Relaxed structures: TaMoN2

In TaMoN2, every Ta atom was replaced by V, Zr or W. Each began in the structure of TaMoN2, and the atoms and the lattice relaxed within its symmetry.

ZrMoN2 (P-6m2), relaxed in PBE (Quantum ESPRESSO):
{"group": "P-6m2", "cell": {"a": 3.17, "c": 10.369}, "sites": [["Mo", "2h", "1/3", "2/3", 0.1273], ["N", "1d", "1/3", "2/3", 0.5], ["N", "1e", "2/3", "1/3", 0], ["N", "2g", 0, 0, 0.2386], ["Zr", "2i", "2/3", "1/3", 0.3582]]}

WMoN2 (P-6m2), unstable to distortion according to a learned potential, relaxed in PBE (Quantum ESPRESSO):
{"group": "P-6m2", "cell": {"a": 2.843, "c": 11.599}, "sites": [["Mo", "2h", "1/3", "2/3", 0.1214], ["N", "1d", "1/3", "2/3", 0.5], ["N", "1e", "2/3", "1/3", 0], ["N", "2g", 0, 0, 0.2505], ["W", "2i", "2/3", "1/3", 0.3748]]}

WMoN2 (P-6m2), held on the lattice of TaMoN2, relaxed in PBE (Quantum ESPRESSO):
{"group": "P-6m2", "cell": {"a": 2.915, "c": 11.386}, "sites": [["Mo", "2h", "1/3", "2/3", 0.1209], ["N", "1d", "1/3", "2/3", 0.5], ["N", "1e", "2/3", "1/3", 0], ["N", "2g", 0, 0, 0.2516], ["W", "2i", "2/3", "1/3", 0.3749]]}
